Tetragonal BaSr2In3 from first principles

The starting structure is a calculated one from the Alexandria database (agm005726340).

Structure relaxed by r2SCAN in our DFT code. Also run on that structure: LDA (GPAW). Relaxed separately: PBEsol (our DFT code) and the machine-learned potential PET-OMat-S.

Computing times, on virtual CPUs of a shared AMD EPYC server
Method | k-points | One run
r2SCAN (our DFT code) | 9×9×3 | 50 s on 1 CPU
r2SCAN (VASP) | 9×9×3 | not given
PBEsol (our DFT code) | 9×9×3 | 29 s on 1 CPU
LDA (GPAW) | 9×9×3 | not given
v2-sregTM (VASP) | 9×9×3 | not given
r2SCAN+SOC (our DFT code) | 9×9×3 | 54 s on 2 CPUs
HSE06 (our DFT code) | 9×9×3 | 44 s on 6 CPUs
HSE12s (our DFT code) | 9×9×3 | 42 s on 6 CPUs
PET-OMat-S | n/a | under 1 s on 1 CPU
One run is the wall time to compute the 6-atom cell from scratch, at fixed geometry with those k-points, plus any analysis of its bands, orbitals and charges, which differs between methods.

The density of states is a broadened average over interpolated bands, and can be 20% or more from the value at the Fermi level itself.

Property | r2SCAN | PBEsol | PET-OMat-S | LDA
Formation energy (eV/atom) | −0.532 | −0.446 | −0.431 | n/a
Volume per atom (Å³) | 35.12 | 33.45 | 35.62 | n/a
Bulk modulus (GPa) | n/a | 30 | 30 | n/a
Density of states at E_F (states/eV per atom) | 0.61 | 0.66 | n/a | 0.69
Shear modulus (GPa) | n/a | 16 | 14 | n/a
Highest phonon at Γ (cm⁻¹) | n/a | 113 | 101 | n/a

It has no band gap in r2SCAN, and the states at the Fermi level are mainly In p. It has none in HSE06 or HSE12s either.

At 0 K, PBEsol finds no imaginary vibration at the zone centre, though PET-OMat-S finds a vibration that is very soft or unstable.

The crystal is tetragonal (P4/mmm). Its primitive cell in fractional coordinates:
a, b, c = 4.119, 4.119, 12.417 Å; α, β, γ = 90°, 90°, 90°
Sr 0 0 0.34
Sr 0 0 0.66
In 0.5 0.5 0.5
In 0.5 0.5 0.1829
In 0.5 0.5 0.8171
Ba 0 0 0